Relaxed structures: Sc3Ni4Ge2Si2

The amount of Cu in Sc3Ni4Ge2Si2 was varied, by putting it in place of one Ni atom in cells of 22 and 11 atoms. In each cell the atoms and the lattice relaxed.

Sc3Ni4Ge2Si2 (Immm), relaxed in PBEsol:
{"group": "Immm", "cell": {"a": 3.806, "b": 6.457, "c": 12.703}, "sites": [["Ge", "4h", 0, 0.1975, 0.5], ["Ni", "8l", 0, 0.3038, 0.3189], ["Sc", "2a", 0, 0, 0], ["Sc", "4j", 0, 0.5, 0.1269], ["Si", "4i", 0, 0, 0.2192]]}

Cu substituting for Ni in Sc3Ni4Ge2Si2 (Immm), 12.5% Cu, relaxed in r2SCAN:
22
Lattice="-1.9262 -3.2464 6.4124 1.9257 3.2331 6.4055 -3.8508 6.4788 -0.0066" pbc="T T T"
Ni -1.924 1.273 2.347
Ni -1.935 5.217 2.327
Si 0 0.004 2.807
Si -1.893 3.27 3.581
Ni 0.002 1.966 4.076
Ni -3.854 4.491 4.065
Sc -1.915 -0.037 4.779
Sc -1.936 6.439 4.773
Ge -3.855 1.261 6.441
Ge 0.003 1.265 6.399
Sc -1.915 3.23 6.409
Sc 1.915 3.228 6.402
Ge -3.85 5.177 6.409
Ge -0.001 5.191 6.411
Sc -1.923 -0.016 8.03
Sc -1.929 6.48 8.029
Ni 0.01 1.969 8.723
Ni -3.853 4.509 8.754
Si -1.925 3.204 9.185
Si -0.032 0.027 9.989
Ni -1.924 1.285 10.482
Cu -1.926 5.21 10.514

Cu substituting for Ni in Sc3Ni4Ge2Si2 (Immm), 12.5% Cu, relaxed in PBEsol:
22
Lattice="-1.9142 -3.2318 6.3697 1.9138 3.2182 6.3626 -3.8269 6.4494 -0.0068" pbc="T T T"
Ni -1.912 1.268 2.323
Ni -1.923 5.193 2.306
Si -0.001 0.004 2.785
Si -1.883 3.254 3.56
Ni -3.83 4.472 4.045
Ni 0.002 1.957 4.056
Sc -1.924 6.411 4.746
Sc -1.903 -0.036 4.752
Ge -3.83 1.259 6.398
Ge 0.003 1.262 6.356
Sc -1.904 3.214 6.365
Sc 1.903 3.213 6.358
Ge -3.826 5.148 6.365
Ge -0.001 5.162 6.368
Sc -1.911 -0.017 7.971
Sc -1.917 6.449 7.97
Ni 0.01 1.96 8.658
Ni -3.829 4.489 8.687
Si -1.913 3.192 9.121
Si -0.031 0.025 9.925
Ni -1.912 1.279 10.42
Cu -1.914 5.185 10.449

Cu substituting for Ni in Sc3Ni4Ge2Si2 (Immm), 25% Cu, relaxed in r2SCAN:
11
Lattice="-3.8726 0 0 0 6.4765 -0.0124 1.9363 -3.2261 -6.4186" pbc="T T T"
Ge 0 -1.287 -6.409
Ge 0 1.273 -6.403
Sc -1.936 0.01 -4.803
Ni 0 1.999 -4.111
Ni 0 -1.946 -4.045
Si -1.936 3.226 -3.652
Si 0 0.079 -2.847
Ni -1.936 1.285 -2.35
Cu -1.936 5.226 -2.313
Sc 0 3.17 -1.64
Sc 0 6.468 -0.012

Cu substituting for Ni in Sc3Ni4Ge2Si2 (Immm), 25% Cu, relaxed in PBEsol:
11
Lattice="-3.8483 0 0 0 6.4454 -0.0125 1.9242 -3.2105 -6.3743" pbc="T T T"
Ge 0 -1.287 -6.365
Ge 0 1.269 -6.359
Sc -1.924 0.009 -4.774
Ni 0 1.99 -4.089
Ni 0 -1.935 -4.027
Si -1.924 3.213 -3.629
Si 0 0.077 -2.824
Ni -1.924 1.28 -2.325
Cu -1.924 5.201 -2.291
Sc 0 3.158 -1.623
Sc 0 6.435 -0.014
